Relaxed structures: LuScO2

Films of LuScO2 with (11-20) faces were cut to different thicknesses. Each has the bulk's composition, and bare surfaces. Indices refer to the conventional cell of the ordered crystal (R-3m). The in-plane lattice was held at the bulk's, and all atoms relaxed.

LuScO2 (R-3m), relaxed in r2SCAN+rVV10:
{"group": "R-3m", "cell": {"a": 3.455, "c": 18.254}, "sites": [["Lu", "3a", 0, 0, 0], ["O", "6c", 0, 0, 0.3894], ["Sc", "3b", 0, 0, 0.5]]}

The (11-20) surface of LuScO2 (R-3m), 3.5 Å film, relaxed in r2SCAN:
8
Lattice="6.4143 0.0085 0 -1.8812 5.7023 0 0 0 14.726" pbc="T T F"
O 5.026 0.835 6.41
O -0.493 4.876 6.41
Sc 3.207 0.004 6.491
Lu -0.941 2.851 6.978
Lu 0 0 7.748
Sc 2.267 2.855 8.235
O 0.447 2.025 8.316
O 4.086 3.686 8.316

The (11-20) surface of LuScO2 (R-3m), 3.5 Å film, relaxed in PBEsol:
8
Lattice="6.3615 0 0 -1.8733 5.6781 0 0 0 14.726" pbc="T T F"
O 4.983 0.827 6.4
O -0.495 4.851 6.4
Sc 3.181 0 6.498
Lu -0.937 2.839 6.985
Lu 0 0 7.741
Sc 2.244 2.839 8.228
O 0.442 2.012 8.326
O 4.047 3.666 8.326

The (11-20) surface of LuScO2 (R-3m), 3.5 Å film, relaxed in r2SCAN+rVV10:
8
Lattice="6.4032 0.012 0 -1.8748 5.6827 0 0 0 14.726" pbc="T T F"
O 5.021 0.83 6.409
O -0.493 4.865 6.409
Sc 3.202 0.006 6.487
Lu -0.937 2.841 6.97
Lu 0 0 7.756
Sc 2.264 2.847 8.239
O 0.444 2.023 8.317
O 4.084 3.671 8.317

The (11-20) surface of LuScO2 (R-3m), 5.2 Å film, relaxed in r2SCAN:
12
Lattice="6.4143 0.0085 0 -1.8812 5.7023 0 0 0 16.4521" pbc="T T F"
Sc 3.207 0.004 6.565
O 5.039 0.764 6.575
Lu -0.941 2.851 6.6
O -0.506 4.947 6.575
Lu 0 0 8.226
O 0.327 2.271 8.226
Sc 2.267 2.855 8.226
O 4.206 3.44 8.226
Sc 3.207 0.004 9.887
O 5.039 0.764 9.877
Lu -0.941 2.851 9.852
O -0.506 4.947 9.877

The (11-20) surface of LuScO2 (R-3m), 5.2 Å film, relaxed in PBEsol:
12
Lattice="6.3615 0 0 -1.8733 5.6781 0 0 0 16.4521" pbc="T T F"
Sc 3.181 0 6.587
O 5.001 0.748 6.572
Lu -0.937 2.839 6.604
O -0.513 4.93 6.572
Lu 0 0 8.226
O 0.32 2.26 8.226
Sc 2.244 2.839 8.226
O 4.168 3.418 8.226
Lu -0.937 2.839 9.848
Sc 3.181 0 9.865
O 5.001 0.748 9.88
O -0.513 4.93 9.88

The (11-20) surface of LuScO2 (R-3m), 5.2 Å film, relaxed in r2SCAN+rVV10:
12
Lattice="6.4032 0.012 0 -1.8748 5.6827 0 0 0 16.4521" pbc="T T F"
Sc 3.202 0.006 6.566
O 5.032 0.76 6.582
Lu -0.937 2.841 6.599
O -0.504 4.935 6.582
Lu 0 0 8.226
O 0.328 2.265 8.226
Sc 2.264 2.847 8.226
O 4.201 3.43 8.226
Sc 3.202 0.006 9.886
O 5.032 0.76 9.87
Lu -0.937 2.841 9.853
O -0.504 4.935 9.87

The (11-20) surface of LuScO2 (R-3m), 6.9 Å film, relaxed in r2SCAN:
16
Lattice="6.4143 0.0085 0 -1.8812 5.7023 0 0 0 18.1781" pbc="T T F"
O 5.036 0.781 6.481
O -0.503 4.93 6.481
Sc 3.207 0.004 6.556
Lu -0.941 2.851 6.736
Lu 0 0 8.023
O 0.336 2.227 8.275
O 4.197 3.484 8.275
Sc 2.267 2.855 8.363
Sc 3.207 0.004 9.815
O 5.138 0.633 9.903
O -0.605 5.078 9.903
Lu -0.941 2.851 10.155
Lu 0 0 11.442
Sc 2.267 2.855 11.622
O 0.438 2.078 11.697
O 4.095 3.632 11.697

The (11-20) surface of LuScO2 (R-3m), 6.9 Å film, relaxed in PBEsol:
16
Lattice="6.3615 0 0 -1.8733 5.6781 0 0 0 18.1781" pbc="T T F"
O 4.994 0.77 6.477
O -0.506 4.908 6.477
Sc 3.181 0 6.597
Lu -0.937 2.839 6.751
Lu 0 0 8.023
O 0.332 2.214 8.28
O 4.157 3.464 8.28
Sc 2.244 2.839 8.378
Sc 3.181 0 9.8
O 5.093 0.625 9.898
O -0.605 5.054 9.898
Lu -0.937 2.839 10.155
Lu 0 0 11.427
Sc 2.244 2.839 11.581
O 0.431 2.069 11.702
O 4.057 3.609 11.702

The (11-20) surface of LuScO2 (R-3m), 6.9 Å film, relaxed in r2SCAN+rVV10:
16
Lattice="6.4032 0.012 0 -1.8748 5.6827 0 0 0 18.1781" pbc="T T F"
Sc 3.202 0.006 6.549
O 5.03 0.777 6.487
O -0.502 4.918 6.487
Lu -0.937 2.841 6.734
Lu 0 0 8.03
O 0.336 2.222 8.278
O 4.192 3.473 8.278
Sc 2.264 2.847 8.364
Sc 3.202 0.006 9.814
O 5.13 0.632 9.9
O -0.601 5.063 9.9
Lu -0.937 2.841 10.148
Lu 0 0 11.444
Sc 2.264 2.847 11.629
O 0.435 2.077 11.691
O 4.093 3.618 11.691

The (11-20) surface of LuScO2 (R-3m), 8.6 Å film, relaxed in r2SCAN:
20
Lattice="6.4143 0.0085 0 -1.8812 5.7023 0 0 0 19.9041" pbc="T T F"
Sc 3.207 0.004 6.605
O 5.031 0.766 6.553
Lu -0.941 2.851 6.643
O -0.498 4.944 6.553
Lu 0 0 8.133
O 0.339 2.245 8.205
O 4.194 3.466 8.205
Sc 2.267 2.855 8.298
Sc 3.207 0.004 9.952
O 5.143 0.643 9.952
Lu -0.941 2.851 9.952
O -0.61 5.067 9.952
Sc 2.267 2.855 11.606
O 0.339 2.245 11.699
O 4.194 3.466 11.699
Lu 0 0 11.771
Sc 3.207 0.004 13.299
Lu -0.941 2.851 13.262
O 5.031 0.766 13.351
O -0.498 4.944 13.351

The (11-20) surface of LuScO2 (R-3m), 8.6 Å film, relaxed in PBEsol:
20
Lattice="6.3615 0 0 -1.8733 5.6781 0 0 0 19.9041" pbc="T T F"
Sc 3.181 0 6.645
O 4.992 0.751 6.551
O -0.504 4.927 6.551
Lu -0.937 2.839 6.655
Lu 0 0 8.138
O 0.334 2.233 8.211
O 4.154 3.445 8.211
Sc 2.244 2.839 8.317
Sc 3.181 0 9.952
O 5.099 0.632 9.952
Lu -0.937 2.839 9.952
O -0.611 5.046 9.952
Sc 2.244 2.839 11.587
O 0.334 2.233 11.693
O 4.154 3.445 11.693
Lu 0 0 11.766
Lu -0.937 2.839 13.249
Sc 3.181 0 13.259
O 4.992 0.751 13.353
O -0.504 4.927 13.353

The (11-20) surface of LuScO2 (R-3m), 8.6 Å film, relaxed in r2SCAN+rVV10:
20
Lattice="6.4032 0.012 0 -1.8748 5.6827 0 0 0 19.9041" pbc="T T F"
Sc 3.202 0.006 6.61
O 5.024 0.763 6.562
Lu -0.937 2.841 6.645
O -0.496 4.932 6.562
Lu 0 0 8.14
O 0.34 2.238 8.21
O 4.189 3.456 8.21
Sc 2.264 2.847 8.302
Sc 3.202 0.006 9.952
O 5.134 0.643 9.952
Lu -0.937 2.841 9.952
O -0.606 5.052 9.952
Sc 2.264 2.847 11.602
O 0.34 2.238 11.694
O 4.189 3.456 11.694
Lu 0 0 11.764
Sc 3.202 0.006 13.294
O 5.024 0.763 13.342
Lu -0.937 2.841 13.259
O -0.496 4.932 13.342
